Relaxed structures: MgScGaO4

One point defect at a time was put into MgScGaO4: Sc-on-Mg antisite; Sc vacancy. The perfect cell has 28 atoms. Its lattice was held, and the atoms relaxed.

A neutral Sc-on-Mg antisite in MgScGaO4 (R3m), 28-atom cell, relaxed in r2SCAN (VASP):
{"group": "R3m", "cell": {"a": 6.609, "c": 25.051}, "sites": [["Ga", "3a", 0, 0, 0.7878], ["Ga", "9b", 0.1676, 0.3351, 0.1176], ["Mg", "9b", 0.1671, 0.3341, 0.5504], ["O", "3a", 0, 0, 0.1252], ["O", "3a", 0, 0, 0.2966], ["O", "3a", 0, 0, 0.7094], ["O", "3a", 0, 0, 0.868], ["O", "9b", 0.0012, 0.5006, 0.1238], ["O", "9b", 0.0023, 0.5012, 0.7077], ["O", "9b", 0.0028, 0.5014, 0.2958], ["O", "9b", 0.1689, 0.3377, 0.2011], ["Sc", "3a", 0, 0, 0.2171], ["Sc", "3a", 0, 0, 0.9992], ["Sc", "9b", 0.1691, 0.3382, 0.3359]]}

A neutral Sc-on-Mg antisite in MgScGaO4 (R3m), 28-atom cell, relaxed in PBEsol (VASP):
{"group": "R3m", "cell": {"a": 6.599, "c": 25.045}, "sites": [["Ga", "3a", 0, 0, 0.2125], ["Ga", "9b", 0.0014, 0.5007, 0.2161], ["Mg", "9b", 0.0009, 0.5004, 0.7827], ["O", "3a", 0, 0, 0.1322], ["O", "3a", 0, 0, 0.291], ["O", "3a", 0, 0, 0.7031], ["O", "3a", 0, 0, 0.8749], ["O", "9b", 0.0028, 0.5014, 0.1321], ["O", "9b", 0.1674, 0.3349, 0.2097], ["O", "9b", 0.1678, 0.3356, 0.626], ["O", "9b", 0.1681, 0.3362, 0.037], ["Sc", "3a", 0, 0, 0.0007], ["Sc", "3a", 0, 0, 0.7825], ["Sc", "9b", 0.005, 0.5025, 0.9974]]}

A neutral Sc vacancy in MgScGaO4 (R3m), 28-atom cell, spin-polarized, relaxed in r2SCAN (VASP):
{"group": "R3m", "cell": {"a": 6.609, "c": 25.051}, "sites": [["Ga", "3a", 0, 0, 0.7882], ["Ga", "9b", 0.0025, 0.5012, 0.7861], ["Mg", "3a", 0, 0, 0.2188], ["Mg", "9b", 0.0031, 0.5016, 0.2139], ["O", "3a", 0, 0, 0.1201], ["O", "3a", 0, 0, 0.2966], ["O", "3a", 0, 0, 0.713], ["O", "3a", 0, 0, 0.8678], ["O", "9b", 0.0061, 0.503, 0.8639], ["O", "9b", 0.0609, 0.5304, 0.2918], ["O", "9b", 0.1673, 0.3345, 0.4584], ["O", "9b", 0.178, 0.356, 0.0445], ["Sc", "9b", 0.0055, 0.5028, 0.0057]]}
